Relaxed structures: Sn2S2SeTe

In Sn2S2SeTe, every Sn atom was replaced by Ti, V, Ge or Zr. Each began in the structure of Sn2S2SeTe, and the atoms and the lattice relaxed within its symmetry.

Ti2S2SeTe (P3m1), relaxed in PBE+D3(BJ) (VASP):
{"group": "P3m1", "cell": {"a": 3.468, "c": 12.141}, "sites": [["S", "1b", "1/3", "2/3", 0.5106], ["S", "1c", "2/3", "1/3", 0.7451], ["Se", "1b", "1/3", "2/3", 0.9878], ["Te", "1a", 0, 0, 0.2463], ["Ti", "1a", 0, 0, 0.8549], ["Ti", "1c", "2/3", "1/3", 0.4053]]}

V2S2SeTe (P3m1), spin-polarized, relaxed in PBE+D3(BJ) (VASP):
{"group": "P3m1", "cell": {"a": 3.294, "c": 12.199}, "sites": [["S", "1b", "1/3", "2/3", 0.5137], ["S", "1c", "2/3", "1/3", 0.7418], ["Se", "1b", "1/3", "2/3", 0.9867], ["Te", "1a", 0, 0, 0.2483], ["V", "1a", 0, 0, 0.854], ["V", "1c", "2/3", "1/3", 0.4055]]}

Ti2S2SeTe (P3m1), held on the lattice of Sn2S2SeTe, relaxed in PBE+D3(BJ) (VASP):
{"group": "P3m1", "cell": {"a": 3.794, "c": 12.136}, "sites": [["S", "1b", "1/3", "2/3", 0.496], ["S", "1c", "2/3", "1/3", 0.7582], ["Se", "1b", "1/3", "2/3", 0.9785], ["Te", "1a", 0, 0, 0.2559], ["Ti", "1a", 0, 0, 0.8544], ["Ti", "1c", "2/3", "1/3", 0.407]]}
